Relaxed structures: CdAs

The crystal structure of CdAs was changed from Pbca to rocksalt or NiAs type. The composition was held, and the atoms and the lattice relaxed within each structure's symmetry.

CdAs (Fm-3m), relaxed in PBE:
{"group": "Fm-3m", "cell": {"a": 5.659}, "sites": [["As", "4b", 0, 0, 0.5], ["Cd", "4a", 0, 0, 0]]}
